Trigonal RhPCl2 from first principles

The starting structure is a calculated one from the Alexandria database (agm003186962).

Method
The geometry is from HSE06+D3 (VASP, 450 eV cutoff) under symmetry constraints. Values from r2SCAN+D3(BJ) (our DFT code), the machine-learned potential PET-OMat-S+D3(BJ) and r2SCAN+rVV10 (our DFT code) follow a separate relaxation.

Computing times, on virtual CPUs of a shared AMD EPYC server
Method | k-points | One run
HSE06+D3 (VASP) | 6×6×3 | not given
r2SCAN+D3(BJ) (our DFT code) | 9×9×4 | 35 s on 1 CPU
r2SCAN+rVV10 (our DFT code) | 9×9×4 | 19 s on 1 CPU
HLE17 (VASP) | 9×9×4 | not given
HISS (our DFT code) | 5×5×2 | 32 s on 1 CPU
PET-OMat-S+D3(BJ) | n/a | under 1 s on 1 CPU
One run is the wall time to compute the 4-atom cell from scratch, at fixed geometry with those k-points, plus any analysis of its bands, orbitals and charges, which differs between methods. Semilocal runs correct the energies, forces and stresses of HSE06+D3 (VASP) for a coarse k-mesh, and a single run's time leaves them out.

The formation energy's elemental references include orthorhombic P. HSE06+D3 (VASP): In tests on layered crystals, this functional mostly had a layer's own lattice within 1%, but put the layers 2 to 3% too far apart.

Structure
The crystal is trigonal, P3m1 (No. 156), with a = 3.465 Å, c = 7.701 Å. Its sites are P 1b (1/3, 2/3, 0.131); Cl 1b (1/3, 2/3, 0.390), 1c (2/3, 1/3, 0.794); Rh 1a (0, 0, 0.996).

Stability
At 0 K, rVV10 in the program VASP finds no imaginary vibration at the zone centre.

Properties
Property | HSE06+D3 | r2SCAN+D3(BJ) | PET-OMat-S+D3(BJ) | r2SCAN+rVV10
Band gap (eV) | 3.03 | 2.06 | n/a | 2.04
Formation energy (eV/atom) | n/a | −0.967 | −0.933 | −0.981
Volume per atom (Å³) | 20.02 | 19.69 | 19.73 | 19.69
Bulk modulus (GPa) | n/a | n/a | 32 | n/a
Harmonic-mean electron mass (m_e) | n/a | 0.629 | n/a | 0.621
Harmonic-mean hole mass (m_e) | n/a | 1.34 | n/a | 1.33

In HSE06+D3 the gap is indirect. Local-orbital vdW-DF2 in the program SIESTA disagrees on the volume per atom, giving 22.17 Å³. HLE17 in the program VASP disagrees on the harmonic-mean electron mass, giving 0.795 m_e.